MnTa2W2Cr (C2/m)

This crystal was built from TiTa2W2Cr (C2/m; itself made from ZrVW by substitution) by replacing Ti by Mn.

The geometry is from PBEsol (Quantum ESPRESSO, 50 Ry cutoff) under symmetry constraints. Values from the machine-learned potential PET-OMat-S, r2SCAN (our DFT code) and PBE (our DFT code) follow a separate relaxation.

Computing times, on virtual CPUs of a shared Intel Xeon (Granite Rapids) server
Method | k-points | One run
PBEsol (Quantum ESPRESSO) | 8×8×8 | not given
PBE (our DFT code) | 8×8×8 | 2.7 min on 1 CPU
r2SCAN (our DFT code) | 8×8×8 | 94 s on 4 CPUs
PET-OMat-S | n/a | under 1 s on 1 CPU
One run is the wall time to compute the 6-atom cell from scratch, at fixed geometry with those k-points, plus any analysis of its bands, orbitals and charges, which differs between methods.

The density of states is a broadened average over interpolated bands, and can be 20% or more from the value at the Fermi level itself. The formation energy's elemental references include antiferromagnetic fcc Mn. The spins were started parallel, and another order may lie lower.

The crystal is monoclinic (C2/m). Its primitive cell in fractional coordinates:
a, b, c = 5.007, 5.007, 5.011 Å; α, β, γ = 119.75°, 119.75°, 61.84°
Mn 0.5 0.5 0.5
Cr 0.5 0.5 0
Ta 0.8718 0.8718 0.6207
Ta 0.1282 0.1282 0.3793
W 0 0.5 0
W 0.5 0 0

At 0 K, PBEsol in our DFT code finds no imaginary vibration at the zone centre.

Formation energy (eV/atom): PBEsol gives −0.021, PET-OMat-S gives −0.047, PBE gives −0.026
Spin moment per atom (μB): PBEsol gives 0.14, r2SCAN gives 0.50, PBE gives 0.20
Volume per atom (Å³): PBEsol gives 15.06, PET-OMat-S gives 15.54, PBE gives 15.57
Bulk modulus (GPa): PET-OMat-S gives 233
Density of states at E_F (states/eV per atom): PBEsol gives 1.20, r2SCAN gives 0.71, PBE gives 1.16
Highest phonon at Γ (cm⁻¹): PET-OMat-S gives 344

It has no band gap in PBEsol, and the states at the Fermi level are mainly Mn d, Ta d and Cr d.